Computed properties of Fe6Co2PtNi (P4mm)

The starting structure is that of Fe3Ni2 (P4/mmm), with 1/2 of the Ni replaced by Co and 1/4 of the Ni replaced by Pt in one ordered arrangement.

We optimised the atoms and lattice with plane-wave PBEsol in our DFT code, keeping the symmetry. We then ran r2SCAN (Quantum ESPRESSO) on the result. For comparison we relaxed it with the hybrid HSE06 (our DFT code) and the machine-learned potential MACE-MPA-0.

Computing times, on virtual CPUs of a shared AMD EPYC server
Method | k-points | One run
PBEsol (our DFT code) | 11×11×2 | 2.3 min on 1 CPU
r2SCAN (Quantum ESPRESSO) | 11×11×2 | not given
mBEEF (VASP) | 11×11×2 | not given
HSE06 (our DFT code) | 10×10×2 | 2 min on 12 CPUs
MACE-MPA-0 | n/a | under 1 s on 1 CPU
PBEsol+DMFT (w2dynamics) | 12×12×2 | not given
One run is the wall time to compute the 10-atom cell from scratch, at fixed geometry with those k-points, plus any analysis of its bands, orbitals and charges, which differs between methods. DMFT's k-points and times are for primitive cells, which can have fewer atoms, and one run covers its bands and all the iterations of its loop.

HSE06 tends to make a metal's bands too wide and its moments too large, so a GGA is often nearer to measurement. The density of states is a broadened average over interpolated bands, and can be 20% or more from the value at the Fermi level itself. Bulk Fe6Co2PtNi was computed with parallel spins. At its relaxed geometry under PBEsol, the lower of two antiparallel starts ends within 15 meV per magnetic atom, so the true order is left open.

The crystal is tetragonal (P4mm). Its primitive cell in extended XYZ format, in Å:
10
Lattice="2.7441 0 0 0 2.7441 0 0 0 15.3316" pbc="T T T"
Fe 0 0 14.005
Fe 0 0 1.563
Fe 0 0 4.438
Fe 0 0 7.345
Fe 0 0 10.965
Fe 1.372 1.372 0.114
Co 1.372 1.372 3.009
Co 1.372 1.372 5.853
Ni 1.372 1.372 12.553
Pt 1.372 1.372 9.147

Property | PBEsol | HSE06 | MACE-MPA-0 | r2SCAN
Formation energy (eV/atom) | −0.019 | −0.319 | −0.040 | n/a
Spin moment per atom (μB) | 2.05 | 2.37 | n/a | 2.24
Volume per atom (Å³) | 11.55 | 12.46 | 12.22 | n/a
Bulk modulus (GPa) | n/a | n/a | 196 | n/a
Density of states at E_F (states/eV per atom) | 0.83 | 0.27 | n/a | 0.49

It has no band gap in PBEsol, and the states at the Fermi level are mainly Fe d. It has none in HSE06 either. Dynamical mean-field theory (PBEsol+DMFT in w2dynamics; U = 7.3 eV and J = 0.88 eV on Co d; U = 6.6 eV and J = 0.82 eV on Fe d; U = 8.5 eV and J = 0.93 eV on Ni d) describes the paramagnet at 600 K. Such results depend on U and J. The paramagnet is a bad metal, in which d electrons of Fe scatter too strongly to form quasiparticles, so it has no mass enhancement. It has unscreened d moments of up to 2.6 μB.

At 0 K, MACE-MPA-0 finds no imaginary vibration in a supercell of 40 atoms.